Relaxed structures: HfZrTi2O8

In HfZrTi2O8, every Ti atom was replaced by Si or Ge. Each began in the structure of HfZrTi2O8, and the atoms and the lattice relaxed within its symmetry.

HfZrSi2O8 (P2), unstable to distortion according to a learned potential, relaxed in PBE (GPAW):
{"group": "P2", "cell": {"a": 5.325, "b": 5.384, "c": 5.421, "beta": 117.53}, "sites": [["Hf", "1c", 0.5, 0.6388, 0], ["O", "2e", 0.1871, 0.1059, 0.4057], ["O", "2e", 0.1876, 0.8944, 0.9067], ["O", "2e", 0.2669, 0.3534, 0.0658], ["O", "2e", 0.2673, 0.6472, 0.5665], ["Si", "1a", 0, 0.1187, 0], ["Si", "1b", 0, 0.8808, 0.5], ["Zr", "1d", 0.5, 0.3599, 0.5]]}

HfZrGe2O8 (P2), held on the lattice of HfZrTi2O8, relaxed in PBE (GPAW):
{"group": "P2", "cell": {"a": 5.518, "b": 5.531, "c": 5.815, "beta": 118.0}, "sites": [["Ge", "1a", 0, 0.1152, 0], ["Ge", "1b", 0, 0.8845, 0.5], ["Hf", "1c", 0.5, 0.6272, 0], ["O", "2e", 0.1903, 0.116, 0.398], ["O", "2e", 0.1909, 0.884, 0.8991], ["O", "2e", 0.2849, 0.3608, 0.087], ["O", "2e", 0.2854, 0.6396, 0.5881], ["Zr", "1d", 0.5, 0.3724, 0.5]]}
